Relaxed structures: MgZrTiO5

In MgZrTiO5, a fraction x of the Zr atoms was replaced by Hf. Every composition used one cell of 16 atoms with 2 of these sites, and the atoms and the lattice relaxed.

Mg2HfZrTi2O10 (Cm), relaxed in PBEsol (VASP) (doubtful: two programs disagree under PBEsol):
{"group": "Cm", "cell": {"a": 10.009, "b": 3.858, "c": 10.184, "beta": 90.2}, "sites": [["Hf", "2a", 0.3624, 0.5, 0.6888], ["Mg", "2a", 0.1885, 0, 0.5017], ["Mg", "2a", 0.3036, 0.5, 0.9998], ["O", "2a", 0.0539, 0, 0.6438], ["O", "2a", 0.0568, 0, 0.3558], ["O", "2a", 0.1865, 0.5, 0.1771], ["O", "2a", 0.187, 0.5, 0.8204], ["O", "2a", 0.2217, 0, 0.9992], ["O", "2a", 0.2758, 0.5, 0.502], ["O", "2a", 0.3049, 0, 0.3083], ["O", "2a", 0.3059, 0, 0.6922], ["O", "2a", 0.4602, 0.5, 0.8703], ["O", "2a", 0.4609, 0.5, 0.1289], ["Ti", "2a", 0.1335, 0, 0.8213], ["Ti", "2a", 0.1342, 0, 0.1773], ["Zr", "2a", 0.3642, 0.5, 0.3133]]}

MgHfTiO5 (Amm2), relaxed in r2SCAN (VASP):
{"group": "Amm2", "cell": {"a": 10.172, "b": 3.859, "c": 9.988}, "sites": [["Hf", "4c", 0.3129, 0, 0.8629], ["Mg", "2a", 0, 0, 0.8044], ["Mg", "2b", 0.5, 0, 0.1883], ["O", "2a", 0, 0, 0.2224], ["O", "2b", 0.5, 0, 0.7758], ["O", "4c", 0.1303, 0, 0.9593], ["O", "4c", 0.1792, 0, 0.6871], ["O", "4c", 0.3089, 0, 0.3068], ["O", "4c", 0.357, 0, 0.0547], ["Ti", "4c", 0.1785, 0, 0.1337]]}
